Relaxed structures: GeSi3

Films of GeSi3 with (100) faces were cut to different thicknesses. Hydrogen caps every broken bond. Indices refer to the conventional cell of the ordered crystal (C2/m). On the cubic axes of the simpler crystal in which Si and Ge aren't told apart, (100) is of the type {111}. The in-plane lattice was held at the bulk's, and all atoms relaxed.

The (100) surface of GeSi3 (C2/m), 6.3 Å film, hydrogen-capped, relaxed in LDA (GPAW):
12
Lattice="3.8635 0 0 0 6.683 0 0 0 19.9837" pbc="T T F"
H 1.932 3.356 6.511
H 0 6.67 6.559
Ge 1.932 3.344 8.07
Si 0 6.681 8.066
Si 1.932 1.086 8.816
Si 0 4.482 8.838
Si 1.932 1.085 11.146
Si 0 4.481 11.168
Ge 0 2.223 11.914
Si 1.932 5.57 11.917
H 1.932 5.58 13.425
H 0 2.212 13.472

The (100) surface of GeSi3 (C2/m), 12.6 Å film, hydrogen-capped, relaxed in LDA (GPAW):
20
Lattice="3.8635 0 0 0 6.683 0 0 0 26.2811" pbc="T T F"
H 1.932 3.356 6.522
H 0 6.671 6.549
Ge 1.932 3.343 8.081
Si 0 6.681 8.057
Si 1.932 1.08 8.815
Si 0 4.488 8.841
Si 1.932 1.077 11.149
Si 0 4.49 11.173
Ge 0 2.226 11.927
Si 1.932 5.567 11.967
Si 1.932 5.568 14.314
Ge 0 2.225 14.354
Si 1.932 3.375 15.132
Si 0 6.645 15.108
Si 0 6.646 17.44
Si 1.932 3.371 17.466
Ge 1.932 1.108 18.2
Si 0 4.453 18.224
H 0 4.464 19.732
H 1.932 1.096 19.759

The (100) surface of GeSi3 (C2/m), 18.9 Å film, hydrogen-capped, relaxed in LDA (GPAW):
28
Lattice="3.8635 0 0 0 6.683 0 0 0 32.5785" pbc="T T F"
H 1.932 3.356 6.52
H 0 6.672 6.551
Ge 1.932 3.344 8.079
Si 0 6.682 8.059
Si 1.932 1.082 8.816
Si 0 4.488 8.84
Si 1.932 1.079 11.15
Si 0 4.489 11.173
Ge 0 2.226 11.932
Si 1.932 5.567 11.963
Si 1.932 5.569 14.309
Ge 0 2.224 14.363
Si 1.932 3.379 15.134
Si 0 6.64 15.109
Si 0 6.639 17.445
Si 1.932 3.379 17.47
Ge 1.932 1.111 18.216
Si 0 4.45 18.269
Ge 1.932 1.109 20.647
Si 0 4.451 20.616
Si 0 2.257 21.429
Si 1.932 5.53 21.406
Si 1.932 5.531 23.739
Si 0 2.254 23.762
Si 1.932 3.337 24.519
Ge 0 6.675 24.499
H 1.932 3.347 26.027
H 0 6.663 26.059
